Relaxed structures: PdNiSi4

One point defect at a time was put into PdNiSi4: Si vacancy (10-fold site); Ni-on-Si antisite (10-fold site); Ni vacancy. The perfect cell has 24 atoms. Its lattice was held, and the atoms relaxed.

A neutral Si vacancy (10-fold site) in PdNiSi4 (R-3m), 24-atom cell, relaxed in PBEsol (VASP):
{"group": "R3m", "cell": {"a": 7.876, "c": 19.416}, "sites": [["Ni", "3a", 0, 0, 0.4955], ["Ni", "9b", 0.014, 0.507, 0.5027], ["Pd", "3a", 0, 0, 0.0037], ["Pd", "9b", 0.1706, 0.3413, 0.3318], ["Si", "3a", 0, 0, 0.3765], ["Si", "3a", 0, 0, 0.6136], ["Si", "3a", 0, 0, 0.8758], ["Si", "9b", 0.0013, 0.5007, 0.6207], ["Si", "9b", 0.0107, 0.5053, 0.8673], ["Si", "9b", 0.1686, 0.3371, 0.4616], ["Si", "9b", 0.1698, 0.3396, 0.7179]]}

A neutral Ni-on-Si antisite (10-fold site) in PdNiSi4 (R-3m), 24-atom cell, relaxed in PBEsol (VASP):
{"group": "R3m", "cell": {"a": 7.876, "c": 19.416}, "sites": [["Ni", "3a", 0, 0, 0.1346], ["Ni", "3a", 0, 0, 0.4968], ["Ni", "9b", 0.0193, 0.5096, 0.5023], ["Pd", "3a", 0, 0, 0.9993], ["Pd", "9b", 0.1684, 0.3369, 0.3321], ["Si", "3a", 0, 0, 0.378], ["Si", "3a", 0, 0, 0.6156], ["Si", "3a", 0, 0, 0.874], ["Si", "9b", 0.0007, 0.5004, 0.6202], ["Si", "9b", 0.0196, 0.5098, 0.8657], ["Si", "9b", 0.1677, 0.3355, 0.4617], ["Si", "9b", 0.1725, 0.345, 0.7186]]}

A neutral Ni vacancy in PdNiSi4 (R-3m), 24-atom cell, relaxed in PBEsol (VASP):
23
Lattice="7.8759 0 0 -3.9379 -6.8207 0 3.9379 2.2736 -6.4721" pbc="T T T"
Pd 9.654 -1.188 -6.189
Si 3.897 -2.249 -5.573
Si 5.907 1.09 -5.601
Si 9.852 1.143 -5.507
Si 7.644 -2.294 -5.443
Si 5.926 -1.219 -4.117
Si 3.989 -4.559 -3.969
Si 0.12 -4.501 -3.974
Si 1.964 -1.112 -3.773
Ni 6.036 0.956 -3.287
Ni -1.84 -5.505 -3.187
Ni 4.031 -2.274 -3.237
Si 1.964 -3.437 -2.702
Si 3.989 0.011 -2.505
Si 7.996 -0.048 -2.501
Si 5.926 -3.329 -2.358
Si 1.976 -5.691 -0.968
Si -0.232 -2.254 -1.033
Si -1.969 -5.638 -0.874
Si 3.897 -2.298 -0.901
Pd 1.778 -3.36 -0.286
Pd 3.948 0 -0.001
Pd 7.867 -0.001 -0.001
